Relaxed structures from a DFT study of La on Hf's site in HfO2 (Pca21)

They can include metastable forms and reference structures, such as a clean host or a free molecule. Learned potentials proposed many of the starting structures, and made any amorphous part.

A periodic cell (Hf31LaO64, charge -1), relaxed in HSE06:
96
Lattice="10.4923 0 0 5.2462 -10.0601 0 5.2462 0 -10.1175" pbc="T T T"
Hf 15.904 -8.879 -10.112
La 10.561 -8.811 -10.081
Hf 15.908 -3.851 -10.103
Hf 8.032 -1.155 -10.116
Hf 13.246 -1.211 -10.093
O 11.882 -5.248 -8.867
O 14.527 -4.856 -8.853
O 9.249 -4.841 -8.862
O 11.853 -0.215 -8.855
O 14.523 -9.87 -8.845
O 17.139 -5.231 -8.841
O 6.704 -0.262 -8.752
O 19.636 -10.012 -8.739
O 8.65 -7.275 -8.394
O 16.467 -7.897 -8.293
O 13.843 -7.222 -8.32
O 5.94 -2.889 -8.279
O 11.195 -2.885 -8.304
O 13.826 -2.263 -8.306
O 8.588 -2.192 -8.297
O 11.27 -7.866 -8.018
Hf 18.183 -8.918 -7.59
Hf 10.306 -6.188 -7.559
Hf 15.569 -6.213 -7.591
Hf 7.694 -3.858 -7.59
Hf 12.935 -3.893 -7.584
Hf 5.074 -1.202 -7.552
Hf 10.314 -1.191 -7.598
Hf 12.966 -8.904 -7.536
O 9.091 -9.86 -6.278
O 14.354 -9.893 -6.308
O 6.464 -5.229 -6.325
O 11.707 -5.238 -6.308
O 14.336 -4.851 -6.333
O 9.079 -4.842 -6.324
O 6.461 -0.213 -6.274
O 11.716 -0.204 -6.337
O 7.174 -7.894 -5.78
O 15.043 -7.2 -5.78
O 7.164 -2.863 -5.778
O 12.415 -2.874 -5.764
O 4.534 -2.175 -5.759
O 9.79 -2.18 -5.776
O 12.47 -7.951 -5.651
O 9.791 -7.181 -5.748
Hf 10.665 -8.886 -5.051
Hf 15.916 -8.893 -5.057
Hf 5.422 -3.86 -5.07
Hf 8.044 -6.212 -5.049
Hf 13.289 -6.211 -5.046
Hf 10.662 -3.855 -5.049
Hf 8.042 -1.178 -5.042
Hf 13.281 -1.172 -5.046
O 9.283 -9.873 -3.778
O 14.527 -9.862 -3.798
O 6.661 -5.201 -3.814
O 11.894 -5.22 -3.789
O 9.274 -4.836 -3.798
O 14.508 -4.817 -3.821
O 6.651 -0.204 -3.771
O 11.89 -0.174 -3.83
O 8.59 -7.196 -3.266
O 13.813 -7.184 -3.252
O 5.938 -2.859 -3.254
O 8.576 -2.185 -3.267
O 5.943 -7.879 -3.247
O 11.177 -7.9 -3.22
O 11.179 -2.855 -3.247
O 3.311 -2.146 -3.23
Hf 5.071 -6.158 -2.572
Hf 7.708 -8.893 -2.533
Hf 12.927 -8.886 -2.537
Hf 10.323 -6.198 -2.531
Hf 7.691 -3.856 -2.537
Hf 12.929 -3.828 -2.53
Hf 5.077 -1.165 -2.51
Hf 10.314 -1.167 -2.511
O 14.204 -10.003 -1.331
O 9.105 -9.831 -1.253
O 6.464 -5.188 -1.291
O 11.716 -5.211 -1.271
O 9.093 -4.821 -1.276
O 3.835 -4.697 -1.29
O 1.32 -0.294 -1.334
O 6.423 -0.175 -1.252
O 7.288 -7.81 -0.816
O 4.484 -6.952 -0.821
O 12.451 -7.905 -0.706
O 9.858 -7.149 -0.699
O 1.917 -2.879 -0.679
O 7.146 -2.869 -0.734
O 9.793 -2.175 -0.698
O 4.551 -2.132 -0.69
Hf 8.069 -6.184 -0.009
Hf 13.272 -6.152 -0.035
Hf 5.395 -3.861 -0.013

A periodic cell (Hf31LaO64, net moment 1 μB), relaxed in HSE06:
96
Lattice="10.4923 0 0 5.2462 -10.0601 0 5.2462 0 -10.1175" pbc="T T T"
La 10.566 -8.802 -10.089
Hf 15.907 -3.851 -10.097
Hf 13.244 -1.208 -10.098
O 11.888 -5.22 -8.88
O 14.526 -4.906 -8.856
O 9.249 -4.823 -8.862
O 11.85 -0.199 -8.856
O 14.511 -9.861 -8.831
O 17.16 -5.232 -8.828
O 6.672 -0.269 -8.752
O 19.64 -10.001 -8.739
O 8.716 -7.301 -8.394
O 16.412 -7.875 -8.292
O 13.735 -7.284 -8.338
O 5.929 -2.904 -8.269
O 11.193 -2.88 -8.306
O 13.826 -2.27 -8.32
O 8.579 -2.171 -8.289
O 11.466 -7.732 -8.096
Hf 18.177 -8.917 -7.585
Hf 15.608 -6.165 -7.556
Hf 10.292 -6.123 -7.561
Hf 12.935 -3.889 -7.582
Hf 7.696 -3.834 -7.586
Hf 5.049 -1.218 -7.553
Hf 10.326 -1.198 -7.593
Hf 12.97 -9.039 -7.497
O 9.079 -9.86 -6.28
O 14.364 -9.919 -6.283
O 6.462 -5.218 -6.322
O 11.707 -5.233 -6.307
O 14.33 -4.86 -6.337
O 9.078 -4.843 -6.327
O 6.442 -0.216 -6.276
O 11.716 -0.196 -6.337
O 7.168 -7.88 -5.796
O 9.804 -7.196 -5.795
O 15.031 -7.206 -5.798
O 7.162 -2.863 -5.77
O 12.416 -2.871 -5.768
O 4.525 -2.178 -5.761
O 9.792 -2.19 -5.775
O 12.466 -7.974 -5.65
Hf 15.917 -8.889 -5.052
Hf 5.414 -3.85 -5.056
Hf 10.657 -8.882 -5.032
Hf 8.057 -6.221 -5.045
Hf 13.281 -6.231 -5.045
Hf 10.671 -3.85 -5.038
Hf 8.048 -1.199 -5.015
Hf 13.276 -1.172 -5.04
O 9.281 -9.879 -3.775
O 14.532 -9.864 -3.787
O 6.665 -5.205 -3.822
O 11.897 -5.227 -3.783
O 9.281 -4.843 -3.801
O 14.506 -4.824 -3.823
O 6.652 -0.207 -3.77
O 11.89 -0.172 -3.827
O 5.95 -7.877 -3.262
O 8.609 -7.206 -3.285
O 13.818 -7.191 -3.254
O 5.94 -2.857 -3.255
O 8.588 -2.188 -3.262
O 11.177 -7.902 -3.21
O 11.188 -2.857 -3.244
O 3.316 -2.149 -3.226
Hf 5.072 -6.165 -2.58
Hf 7.692 -3.852 -2.55
Hf 7.713 -8.892 -2.536
Hf 12.929 -8.888 -2.537
Hf 10.331 -6.197 -2.526
Hf 12.935 -3.831 -2.527
Hf 5.078 -1.162 -2.507
Hf 10.324 -1.172 -2.507
O 14.216 -9.997 -1.325
O 6.469 -5.183 -1.302
O 11.721 -5.216 -1.26
O 9.095 -4.809 -1.288
O 3.842 -4.696 -1.288
O 1.323 -0.285 -1.328
O 6.43 -0.173 -1.253
O 9.107 -9.824 -1.247
O 7.265 -7.793 -0.849
O 4.489 -6.956 -0.823
O 12.448 -7.901 -0.696
O 9.831 -7.143 -0.679
O 1.916 -2.881 -0.67
O 7.144 -2.862 -0.746
O 9.796 -2.172 -0.691
O 4.548 -2.12 -0.684
Hf 8.033 -6.151 -0.073
Hf 10.655 -8.877 -0.006
Hf 13.28 -6.149 -0.04
Hf 5.398 -3.846 -0.022
Hf 2.786 -1.159 -0.005

A periodic cell (Hf31LaO64, net moment 1 μB), relaxed in HSE06:
96
Lattice="10.4923 0 0 5.2462 -10.0601 0 5.2462 0 -10.1175" pbc="T T T"
Hf 15.903 -8.896 -10.115
La 10.553 -8.771 -10.096
Hf 18.403 -6.175 -10.06
Hf 10.67 -3.875 -10.101
Hf 15.888 -3.839 -10.099
Hf 13.249 -1.202 -10.105
O 14.519 -9.872 -8.858
O 11.886 -5.247 -8.867
O 11.849 -0.216 -8.859
O 19.639 -9.994 -8.763
O 17.108 -5.21 -8.813
O 14.524 -4.854 -8.844
O 9.227 -4.83 -8.838
O 6.676 -0.227 -8.792
O 8.644 -7.275 -8.385
O 16.48 -7.88 -8.314
O 13.845 -7.219 -8.309
O 5.947 -2.867 -8.29
O 11.191 -2.891 -8.298
O 13.824 -2.25 -8.313
O 8.577 -2.168 -8.294
O 11.263 -7.854 -8.036
Hf 18.18 -8.927 -7.588
Hf 15.56 -6.214 -7.569
Hf 12.943 -3.886 -7.576
Hf 7.697 -3.838 -7.575
Hf 5.07 -1.188 -7.568
Hf 10.312 -1.188 -7.599
Hf 12.958 -8.9 -7.547
Hf 10.308 -6.174 -7.55
O 9.093 -9.859 -6.289
O 14.362 -9.882 -6.32
O 6.468 -5.221 -6.322
O 11.71 -5.237 -6.303
O 14.332 -4.855 -6.321
O 9.083 -4.836 -6.312
O 6.467 -0.209 -6.296
O 11.72 -0.208 -6.341
O 7.168 -7.899 -5.782
O 7.164 -2.86 -5.772
O 12.412 -2.878 -5.76
O 4.532 -2.17 -5.773
O 9.791 -2.177 -5.776
O 12.47 -7.953 -5.653
O 9.792 -7.182 -5.749
O 15.052 -7.189 -5.748
Hf 10.662 -8.893 -5.058
Hf 15.915 -8.906 -5.066
Hf 8.052 -6.219 -5.058
Hf 10.658 -3.857 -5.05
Hf 5.42 -3.844 -5.081
Hf 8.045 -1.172 -5.053
Hf 13.281 -1.176 -5.052
Hf 13.283 -6.219 -5.036
O 9.282 -9.884 -3.783
O 14.519 -9.861 -3.81
O 6.661 -5.21 -3.826
O 11.894 -5.226 -3.779
O 9.272 -4.839 -3.793
O 14.511 -4.807 -3.804
O 6.642 -0.213 -3.788
O 11.886 -0.181 -3.831
O 8.584 -7.202 -3.264
O 5.947 -2.87 -3.258
O 8.585 -2.179 -3.267
O 5.94 -7.903 -3.224
O 11.183 -7.903 -3.222
O 13.84 -7.186 -3.225
O 11.194 -2.871 -3.234
O 3.311 -2.163 -3.237
Hf 5.134 -6.15 -2.661
Hf 12.923 -8.897 -2.564
Hf 7.723 -8.91 -2.533
Hf 10.317 -6.204 -2.533
Hf 7.703 -3.851 -2.537
Hf 12.907 -3.831 -2.534
Hf 5.077 -1.184 -2.519
Hf 10.317 -1.162 -2.522
O 14.221 -9.983 -1.343
O 9.108 -9.86 -1.254
O 6.476 -5.183 -1.313
O 11.7 -5.219 -1.255
O 9.097 -4.823 -1.268
O 1.315 -0.291 -1.332
O 6.427 -0.187 -1.262
O 3.849 -4.842 -1.237
O 7.279 -7.812 -0.815
O 4.513 -6.747 -0.759
O 12.492 -7.927 -0.701
O 9.86 -7.164 -0.7
O 1.94 -2.914 -0.684
O 7.153 -2.873 -0.725
O 4.528 -2.2 -0.723
O 9.799 -2.163 -0.706
Hf 8.078 -6.187 -0.006
Hf 2.778 -1.162 -0.001

A periodic cell (Hf31LaO64, charge +1), relaxed in DD-RSH-CAM:
96
Lattice="10.4923 0 0 5.2462 -10.0601 0 5.2462 0 -10.1175" pbc="T T T"
Hf 15.872 -8.88 -10.104
Hf 13.359 -6.051 -10.07
Hf 10.644 -3.858 -10.114
Hf 15.891 -3.794 -10.086
Hf 8.03 -1.168 -10.107
Hf 13.194 -1.221 -10.069
La 10.484 -8.999 -9.964
Hf 18.375 -6.126 -10.029
O 11.887 -5.212 -8.859
O 9.245 -4.858 -8.852
O 11.829 -0.182 -8.856
O 14.532 -9.88 -8.849
O 17.122 -5.19 -8.806
O 14.54 -4.859 -8.833
O 6.718 -0.271 -8.739
O 14.321 -0.02 -8.648
O 8.716 -7.331 -8.509
O 16.51 -7.828 -8.368
O 13.85 -7.231 -8.369
O 5.953 -2.875 -8.27
O 11.206 -2.86 -8.342
O 13.835 -2.309 -8.326
O 8.605 -2.197 -8.323
O 11.286 -7.863 -8.021
Hf 18.164 -8.922 -7.568
Hf 7.711 -3.826 -7.553
Hf 10.307 -1.196 -7.586
Hf 12.961 -8.889 -7.52
Hf 10.316 -6.199 -7.547
Hf 15.554 -6.219 -7.549
Hf 12.916 -3.876 -7.54
Hf 5.062 -1.242 -7.49
O 14.339 -9.907 -6.311
O 6.445 -5.21 -6.323
O 11.684 -5.236 -6.281
O 9.063 -4.864 -6.313
O 14.306 -4.875 -6.31
O 6.443 -0.196 -6.27
O 11.701 -0.193 -6.342
O 9.069 -9.874 -6.238
O 7.139 -7.866 -5.843
O 9.757 -7.208 -5.783
O 15.009 -7.217 -5.795
O 12.377 -2.863 -5.778
O 7.142 -2.836 -5.792
O 4.493 -2.199 -5.762
O 9.766 -2.203 -5.791
O 12.458 -7.942 -5.64
Hf 15.895 -8.899 -5.074
Hf 8.04 -6.231 -5.056
Hf 5.416 -3.848 -5.078
Hf 10.652 -8.886 -5.043
Hf 13.273 -6.218 -5.002
Hf 10.65 -3.854 -5.021
Hf 8.032 -1.164 -5.038
Hf 13.263 -1.195 -5.038
O 9.261 -9.885 -3.76
O 14.529 -9.86 -3.796
O 6.665 -5.181 -3.84
O 9.271 -4.856 -3.784
O 14.518 -4.791 -3.802
O 6.635 -0.194 -3.776
O 11.882 -0.183 -3.843
O 11.911 -5.217 -3.75
O 6.01 -7.864 -3.355
O 8.581 -7.22 -3.274
O 5.962 -2.826 -3.299
O 8.608 -2.168 -3.287
O 11.189 -7.868 -3.234
O 13.91 -7.197 -3.199
O 11.21 -2.873 -3.22
O 3.307 -2.177 -3.235
Hf 5.191 -6.116 -2.68
Hf 7.702 -8.952 -2.615
Hf 12.916 -8.881 -2.557
Hf 7.704 -3.811 -2.551
Hf 10.301 -6.2 -2.522
Hf 12.946 -3.865 -2.483
Hf 5.07 -1.182 -2.515
Hf 10.307 -1.182 -2.519
O 6.488 -5.014 -1.355
O 14.153 -10.019 -1.331
O 3.845 -5.081 -1.252
O 9.097 -4.768 -1.252
O 1.317 -0.259 -1.348
O 6.366 -0.13 -1.255
O 9.037 -9.817 -1.23
O 11.652 -5.209 -1.224
O 6.93 -7.555 -0.896
O 5.583 -7.054 -0.858
O 7.122 -2.802 -0.768
O 4.495 -2.216 -0.766
O 12.514 -7.859 -0.741
O 9.697 -7.204 -0.746
O 1.941 -2.916 -0.667
O 9.805 -2.121 -0.683

A periodic cell (Hf31LaO64, net moment 1 μB), relaxed in DD-RSH-CAM:
96
Lattice="10.4923 0 0 5.2462 -10.0601 0 5.2462 0 -10.1175" pbc="T T T"
Hf 15.901 -8.895 -10.107
La 10.556 -8.778 -10.083
Hf 13.325 -6.191 -10.115
Hf 18.398 -6.175 -10.051
Hf 10.665 -3.873 -10.097
Hf 15.886 -3.835 -10.09
Hf 8.024 -1.165 -10.112
Hf 13.246 -1.205 -10.095
O 14.528 -9.883 -8.853
O 11.894 -5.234 -8.866
O 11.857 -0.206 -8.856
O 19.644 -10.005 -8.753
O 17.116 -5.199 -8.809
O 14.533 -4.866 -8.842
O 9.236 -4.841 -8.836
O 6.686 -0.219 -8.785
O 8.653 -7.285 -8.395
O 16.493 -7.867 -8.328
O 13.858 -7.23 -8.322
O 5.955 -2.858 -8.299
O 11.201 -2.879 -8.311
O 13.834 -2.265 -8.327
O 8.587 -2.18 -8.306
O 11.277 -7.84 -8.049
Hf 18.182 -8.926 -7.581
Hf 15.562 -6.217 -7.562
Hf 12.943 -3.883 -7.57
Hf 7.699 -3.835 -7.568
Hf 5.07 -1.193 -7.556
Hf 10.314 -1.191 -7.592
Hf 12.959 -8.895 -7.538
Hf 10.31 -6.178 -7.543
O 9.083 -9.87 -6.281
O 14.351 -9.893 -6.315
O 6.457 -5.208 -6.319
O 11.698 -5.225 -6.3
O 14.321 -4.866 -6.32
O 9.072 -4.848 -6.309
O 6.456 -0.197 -6.291
O 11.709 -0.195 -6.339
O 7.157 -7.887 -5.794
O 9.782 -7.193 -5.762
O 15.041 -7.201 -5.762
O 12.4 -2.865 -5.774
O 7.153 -2.847 -5.784
O 4.521 -2.182 -5.783
O 9.78 -2.189 -5.787
O 12.459 -7.942 -5.663
Hf 15.913 -8.904 -5.058
Hf 8.051 -6.223 -5.051
Hf 5.418 -3.841 -5.075
Hf 10.659 -8.891 -5.049
Hf 13.282 -6.221 -5.029
Hf 10.657 -3.852 -5.042
Hf 8.043 -1.174 -5.044
Hf 13.279 -1.179 -5.044
O 9.291 -9.895 -3.777
O 14.529 -9.873 -3.805
O 6.669 -5.201 -3.823
O 11.906 -5.214 -3.774
O 9.282 -4.849 -3.789
O 14.523 -4.817 -3.804
O 6.651 -0.202 -3.784
O 11.897 -0.169 -3.83
O 8.598 -7.213 -3.275
O 5.957 -2.859 -3.269
O 8.594 -2.19 -3.277
O 5.953 -7.891 -3.241
O 11.195 -7.891 -3.233
O 13.853 -7.197 -3.237
O 11.204 -2.859 -3.243
O 3.32 -2.175 -3.246
Hf 5.141 -6.147 -2.661
Hf 12.924 -8.895 -2.555
Hf 7.726 -8.907 -2.526
Hf 10.32 -6.206 -2.525
Hf 7.703 -3.849 -2.528
Hf 12.911 -3.829 -2.522
Hf 5.078 -1.186 -2.51
Hf 10.318 -1.167 -2.515
O 14.214 -9.989 -1.337
O 6.464 -5.171 -1.311
O 9.087 -4.834 -1.265
O 1.309 -0.283 -1.33
O 6.418 -0.176 -1.259
O 9.101 -9.869 -1.249
O 11.692 -5.209 -1.248
O 3.842 -4.86 -1.236
O 7.269 -7.799 -0.828
O 4.502 -6.758 -0.769
O 12.481 -7.914 -0.713
O 9.851 -7.175 -0.712
O 1.928 -2.903 -0.692
O 7.141 -2.861 -0.738
O 4.517 -2.208 -0.733
O 9.787 -2.174 -0.718

A periodic cell (Hf31LaO64, charge -1), relaxed in DD-RSH-CAM:
96
Lattice="10.4923 0 0 5.2462 -10.0601 0 5.2462 0 -10.1175" pbc="T T T"
Hf 15.901 -8.879 -10.105
La 10.558 -8.808 -10.075
Hf 15.907 -3.849 -10.095
Hf 8.029 -1.157 -10.11
Hf 13.243 -1.215 -10.085
O 11.891 -5.235 -8.865
O 9.258 -4.853 -8.859
O 14.537 -4.868 -8.851
O 11.86 -0.205 -8.853
O 14.531 -9.882 -8.842
O 17.147 -5.219 -8.839
O 19.64 -10.023 -8.733
O 6.713 -0.254 -8.747
O 8.659 -7.284 -8.402
O 16.477 -7.889 -8.303
O 13.855 -7.231 -8.33
O 5.95 -2.88 -8.288
O 11.204 -2.874 -8.314
O 13.836 -2.274 -8.317
O 8.597 -2.201 -8.308
O 11.282 -7.855 -8.029
Hf 18.185 -8.917 -7.584
Hf 10.309 -6.191 -7.552
Hf 15.572 -6.216 -7.583
Hf 7.697 -3.855 -7.582
Hf 12.937 -3.89 -7.577
Hf 10.315 -1.193 -7.592
Hf 12.968 -8.9 -7.529
Hf 5.076 -1.205 -7.544
O 9.084 -9.871 -6.273
O 14.346 -9.903 -6.305
O 6.456 -5.217 -6.322
O 11.699 -5.225 -6.305
O 9.071 -4.853 -6.321
O 14.327 -4.863 -6.331
O 6.453 -0.202 -6.271
O 11.708 -0.192 -6.336
O 7.165 -7.885 -5.791
O 9.782 -7.191 -5.759
O 15.033 -7.21 -5.79
O 7.154 -2.853 -5.788
O 12.405 -2.865 -5.774
O 4.524 -2.184 -5.769
O 9.779 -2.189 -5.785
O 12.46 -7.942 -5.66
Hf 5.42 -3.857 -5.063
Hf 10.662 -8.884 -5.044
Hf 15.914 -8.892 -5.05
Hf 8.042 -6.215 -5.043
Hf 13.287 -6.213 -5.039
Hf 10.659 -3.852 -5.042
Hf 8.039 -1.18 -5.036
Hf 13.278 -1.174 -5.039
O 9.29 -9.883 -3.775
O 14.535 -9.875 -3.795
O 6.669 -5.191 -3.812
O 11.902 -5.208 -3.786
O 9.283 -4.847 -3.795
O 14.518 -4.829 -3.818
O 6.659 -0.193 -3.769
O 11.899 -0.162 -3.83
O 5.953 -7.87 -3.259
O 8.601 -7.205 -3.275
O 13.823 -7.195 -3.263
O 5.948 -2.85 -3.263
O 11.189 -2.846 -3.256
O 8.585 -2.195 -3.276
O 11.187 -7.891 -3.229
O 3.321 -2.155 -3.239
Hf 5.073 -6.161 -2.566
Hf 7.711 -8.89 -2.526
Hf 12.928 -8.884 -2.53
Hf 10.326 -6.2 -2.525
Hf 7.693 -3.854 -2.529
Hf 12.932 -3.826 -2.521
Hf 5.079 -1.167 -2.504
Hf 10.316 -1.172 -2.504
O 14.198 -10.011 -1.328
O 6.454 -5.176 -1.289
O 11.71 -5.203 -1.267
O 9.086 -4.832 -1.274
O 3.827 -4.707 -1.285
O 1.314 -0.284 -1.333
O 6.415 -0.164 -1.251
O 9.098 -9.841 -1.25
O 7.28 -7.798 -0.826
O 4.469 -6.962 -0.832
O 12.44 -7.897 -0.715
O 9.85 -7.159 -0.709
O 1.907 -2.87 -0.688
O 7.136 -2.859 -0.744
O 9.783 -2.184 -0.708
O 4.541 -2.14 -0.701
Hf 8.07 -6.187 -0.002
Hf 13.271 -6.156 -0.028
Hf 5.392 -3.858 -0.007

A periodic cell (Hf31LaO64, net moment 1 μB), relaxed in DD-RSH-CAM:
96
Lattice="10.4923 0 0 5.2462 -10.0601 0 5.2462 0 -10.1175" pbc="T T T"
La 10.553 -8.802 -10.064
Hf 15.909 -3.84 -10.078
Hf 13.239 -1.209 -10.096
O 11.937 -5.226 -8.873
O 9.289 -4.859 -8.852
O 14.554 -4.933 -8.859
O 11.838 -0.189 -8.855
O 14.485 -9.845 -8.829
O 17.19 -5.21 -8.815
O 19.62 -10.026 -8.729
O 6.66 -0.299 -8.74
O 8.685 -7.308 -8.412
O 13.853 -7.317 -8.371
O 16.401 -7.864 -8.314
O 5.94 -2.91 -8.258
O 11.206 -2.868 -8.314
O 13.844 -2.297 -8.344
O 8.596 -2.184 -8.315
O 11.403 -7.789 -8.075
Hf 18.172 -8.919 -7.579
Hf 12.939 -3.889 -7.571
Hf 7.727 -3.832 -7.566
Hf 10.318 -1.189 -7.588
Hf 12.903 -9.045 -7.485
Hf 10.316 -6.193 -7.544
Hf 15.658 -6.148 -7.54
Hf 5.039 -1.234 -7.549
O 9.059 -9.874 -6.273
O 14.339 -9.926 -6.285
O 6.473 -5.194 -6.304
O 11.707 -5.235 -6.307
O 9.077 -4.859 -6.314
O 14.335 -4.869 -6.343
O 6.427 -0.213 -6.267
O 11.695 -0.182 -6.334
O 7.149 -7.857 -5.824
O 9.783 -7.209 -5.782
O 15.023 -7.206 -5.811
O 12.403 -2.863 -5.782
O 7.16 -2.849 -5.771
O 4.509 -2.187 -5.768
O 9.777 -2.204 -5.797
O 12.449 -7.957 -5.664
Hf 10.65 -8.883 -5.018
Hf 15.907 -8.879 -5.05
Hf 8.052 -6.216 -5.031
Hf 13.287 -6.228 -5.038
Hf 10.667 -3.853 -5.041
Hf 5.416 -3.837 -5.044
Hf 8.051 -1.196 -5.003
Hf 13.266 -1.175 -5.028
O 9.288 -9.887 -3.77
O 14.545 -9.873 -3.785
O 6.675 -5.181 -3.811
O 11.907 -5.212 -3.779
O 9.293 -4.849 -3.797
O 14.517 -4.831 -3.821
O 6.662 -0.189 -3.767
O 11.899 -0.154 -3.825
O 5.969 -7.852 -3.292
O 8.621 -7.207 -3.285
O 13.832 -7.204 -3.279
O 5.953 -2.838 -3.266
O 11.201 -2.839 -3.263
O 8.602 -2.189 -3.266
O 11.189 -7.891 -3.219
O 3.327 -2.16 -3.233
Hf 5.074 -6.163 -2.579
Hf 7.711 -8.883 -2.528
Hf 12.938 -8.885 -2.528
Hf 10.345 -6.194 -2.523
Hf 7.695 -3.836 -2.547
Hf 12.934 -3.826 -2.515
Hf 5.08 -1.16 -2.501
Hf 10.334 -1.169 -2.494
O 14.202 -10.008 -1.324
O 6.462 -5.173 -1.295
O 9.091 -4.806 -1.295
O 3.836 -4.702 -1.278
O 1.324 -0.27 -1.326
O 6.426 -0.167 -1.253
O 9.106 -9.833 -1.247
O 11.708 -5.199 -1.249
O 7.253 -7.77 -0.864
O 4.454 -6.976 -0.86
O 7.134 -2.856 -0.754
O 12.423 -7.885 -0.715
O 9.813 -7.154 -0.696
O 1.903 -2.863 -0.685
O 9.79 -2.178 -0.699
O 4.539 -2.128 -0.692
Hf 8.039 -6.128 -0.103
Hf 10.655 -8.875 -0.008
Hf 13.281 -6.151 -0.029
Hf 5.396 -3.843 -0.002
Hf 2.784 -1.157 -0.005
